Relaxed structures: TiTaSe

In TiTaSe, a fraction x of the Se atoms was replaced by S. Every composition used one cell of 12 atoms with 4 of these sites, and the atoms and the lattice relaxed.

TiTaSe (P4/nmm), relaxed in r2SCAN+D3(BJ) (our DFT code):
{"group": "P4/nmm", "origin": 2, "cell": {"a": 3.343, "c": 9.775}, "sites": [["Se", "2c", 0.25, 0.25, 0.358], ["Ta", "2c", 0.25, 0.25, 0.0778], ["Ti", "2c", 0.25, 0.25, 0.7483]]}

TiTaSe (P4/nmm), relaxed in rVV10 (our DFT code):
{"group": "P4/nmm", "origin": 2, "cell": {"a": 3.382, "c": 10.053}, "sites": [["Se", "2c", 0.25, 0.25, 0.3555], ["Ta", "2c", 0.25, 0.25, 0.0771], ["Ti", "2c", 0.25, 0.25, 0.7535]]}

TiTaSe (P4/nmm), relaxed in BEEF-vdW (VASP):
{"group": "P4/nmm", "origin": 2, "cell": {"a": 3.369, "c": 10.188}, "sites": [["Se", "2c", 0.25, 0.25, 0.6512], ["Ta", "2c", 0.25, 0.25, 0.9241], ["Ti", "2c", 0.25, 0.25, 0.2421]]}

TiTaSe (P4/nmm), relaxed in r2SCAN+D3(BJ)-ATM (our DFT code):
{"group": "P4/nmm", "origin": 2, "cell": {"a": 3.35, "c": 9.857}, "sites": [["Se", "2c", 0.25, 0.25, 0.3551], ["Ta", "2c", 0.25, 0.25, 0.077], ["Ti", "2c", 0.25, 0.25, 0.7506]]}

TiTaSe (P4/nmm), relaxed in HSE06+D3(BJ) (our DFT code):
{"group": "P4/nmm", "origin": 2, "cell": {"a": 3.301, "c": 9.302}, "sites": [["Se", "2c", 0.25, 0.25, 0.3721], ["Ta", "2c", 0.25, 0.25, 0.0817], ["Ti", "2c", 0.25, 0.25, 0.7359]]}

TiTaSe (P4/nmm), relaxed in LDA (SIESTA):
{"group": "P4/nmm", "origin": 2, "cell": {"a": 3.307, "c": 9.638}, "sites": [["Se", "2c", 0.25, 0.25, 0.3632], ["Ta", "2c", 0.25, 0.25, 0.0772], ["Ti", "2c", 0.25, 0.25, 0.7486]]}

Ti4Ta4Se3S (I4mm), relaxed in rVV10 (our DFT code):
{"group": "I4mm", "cell": {"a": 4.759, "c": 19.923}, "sites": [["S", "2a", 0, 0, 0.0803], ["Se", "2a", 0, 0, 0.5681], ["Se", "4b", 0, 0.5, 0.4295], ["Ta", "2a", 0, 0, 0.2111], ["Ta", "2a", 0, 0, 0.7099], ["Ta", "4b", 0, 0.5, 0.2885], ["Ti", "2a", 0, 0, 0.3737], ["Ti", "2a", 0, 0, 0.8741], ["Ti", "4b", 0, 0.5, 0.1233]]}

Ti4Ta4Se3S (I4mm), relaxed in r2SCAN+D3(BJ)-ATM (our DFT code):
{"group": "I4mm", "cell": {"a": 4.715, "c": 19.507}, "sites": [["S", "2a", 0, 0, 0.0798], ["Se", "2a", 0, 0, 0.5684], ["Se", "4b", 0, 0.5, 0.4295], ["Ta", "2a", 0, 0, 0.2112], ["Ta", "2a", 0, 0, 0.71], ["Ta", "4b", 0, 0.5, 0.2885], ["Ti", "2a", 0, 0, 0.3753], ["Ti", "2a", 0, 0, 0.8757], ["Ti", "4b", 0, 0.5, 0.1217]]}

Ti2Ta2SeS (Imma), relaxed in rVV10 (our DFT code):
{"group": "Imma", "cell": {"a": 4.731, "b": 4.736, "c": 19.77}, "sites": [["S", "4e", 0, 0.25, 0.421], ["Se", "4e", 0, 0.25, 0.9336], ["Ta", "4e", 0, 0.25, 0.2888], ["Ta", "4e", 0, 0.25, 0.79], ["Ti", "4e", 0, 0.25, 0.123], ["Ti", "4e", 0, 0.25, 0.6227]]}

Ti2Ta2SeS (Imma), relaxed in BEEF-vdW (VASP):
{"group": "Imma", "cell": {"a": 4.712, "b": 4.715, "c": 20.18}, "sites": [["S", "4e", 0, 0.25, 0.4163], ["Se", "4e", 0, 0.25, 0.9293], ["Ta", "4e", 0, 0.25, 0.2879], ["Ta", "4e", 0, 0.25, 0.7893], ["Ti", "4e", 0, 0.25, 0.1261], ["Ti", "4e", 0, 0.25, 0.6259]]}

Ti2Ta2SeS (Imma), relaxed in r2SCAN+D3(BJ)-ATM (our DFT code):
{"group": "Imma", "cell": {"a": 4.689, "b": 4.694, "c": 19.343}, "sites": [["S", "4e", 0, 0.25, 0.9217], ["Se", "4e", 0, 0.25, 0.4334], ["Ta", "4e", 0, 0.25, 0.29], ["Ta", "4e", 0, 0.25, 0.7888], ["Ti", "4e", 0, 0.25, 0.1211], ["Ti", "4e", 0, 0.25, 0.6213]]}

Ti2Ta2SeS (Imma), relaxed in HSE06+D3(BJ) (our DFT code):
{"group": "Imma", "cell": {"a": 4.626, "b": 4.633, "c": 18.181}, "sites": [["S", "4e", 0, 0.25, 0.9317], ["Se", "4e", 0, 0.25, 0.4415], ["Ta", "4e", 0, 0.25, 0.2923], ["Ta", "4e", 0, 0.25, 0.7918], ["Ti", "4e", 0, 0.25, 0.1132], ["Ti", "4e", 0, 0.25, 0.6133]]}

Ti2Ta2SeS (Imma), relaxed in LDA (SIESTA):
{"group": "Imma", "cell": {"a": 4.628, "b": 4.639, "c": 18.717}, "sites": [["S", "4e", 0, 0.25, 0.9262], ["Se", "4e", 0, 0.25, 0.4391], ["Ta", "4e", 0, 0.25, 0.2902], ["Ta", "4e", 0, 0.25, 0.7895], ["Ti", "4e", 0, 0.25, 0.1186], ["Ti", "4e", 0, 0.25, 0.6186]]}

Ti4Ta4SeS3 (I4mm), relaxed in rVV10 (our DFT code):
{"group": "I4mm", "cell": {"a": 4.717, "c": 19.32}, "sites": [["S", "2a", 0, 0, 0.425], ["S", "4b", 0, 0.5, 0.073], ["Se", "2a", 0, 0, 0.9376], ["Ta", "2a", 0, 0, 0.2893], ["Ta", "2a", 0, 0, 0.7904], ["Ta", "4b", 0, 0.5, 0.2091], ["Ti", "2a", 0, 0, 0.1174], ["Ti", "2a", 0, 0, 0.6174], ["Ti", "4b", 0, 0.5, 0.3794]]}

Ti4Ta4SeS3 (I4mm), relaxed in r2SCAN+D3(BJ)-ATM (our DFT code):
{"group": "I4mm", "cell": {"a": 4.676, "c": 18.868}, "sites": [["S", "2a", 0, 0, 0.426], ["S", "4b", 0, 0.5, 0.0724], ["Se", "2a", 0, 0, 0.9377], ["Ta", "2a", 0, 0, 0.2894], ["Ta", "2a", 0, 0, 0.7904], ["Ta", "4b", 0, 0.5, 0.2091], ["Ti", "2a", 0, 0, 0.1155], ["Ti", "2a", 0, 0, 0.6155], ["Ti", "4b", 0, 0.5, 0.3812]]}

TiTaS (P4/nmm), relaxed in r2SCAN+D3(BJ) (our DFT code):
{"group": "P4/nmm", "origin": 2, "cell": {"a": 3.292, "c": 9.085}, "sites": [["S", "2c", 0.25, 0.25, 0.368], ["Ta", "2c", 0.25, 0.25, 0.0839], ["Ti", "2c", 0.25, 0.25, 0.722]]}

TiTaS (P4/nmm), relaxed in rVV10 (our DFT code):
{"group": "P4/nmm", "origin": 2, "cell": {"a": 3.323, "c": 9.431}, "sites": [["S", "2c", 0.25, 0.25, 0.3625], ["Ta", "2c", 0.25, 0.25, 0.0828], ["Ti", "2c", 0.25, 0.25, 0.7297]]}

TiTaS (P4/nmm), relaxed in BEEF-vdW (VASP):
{"group": "P4/nmm", "origin": 2, "cell": {"a": 3.308, "c": 9.558}, "sites": [["S", "2c", 0.25, 0.25, 0.3559], ["Ta", "2c", 0.25, 0.25, 0.0817], ["Ti", "2c", 0.25, 0.25, 0.7348]]}

TiTaS (P4/nmm), relaxed in r2SCAN+D3(BJ)-ATM (our DFT code):
{"group": "P4/nmm", "origin": 2, "cell": {"a": 3.297, "c": 9.167}, "sites": [["S", "2c", 0.25, 0.25, 0.6349], ["Ta", "2c", 0.25, 0.25, 0.917], ["Ti", "2c", 0.25, 0.25, 0.2754]]}

TiTaS (P4/nmm), relaxed in HSE06+D3(BJ) (our DFT code):
{"group": "P4/nmm", "origin": 2, "cell": {"a": 3.26, "c": 8.682}, "sites": [["S", "2c", 0.25, 0.25, 0.38], ["Ta", "2c", 0.25, 0.25, 0.0876], ["Ti", "2c", 0.25, 0.25, 0.7099]]}
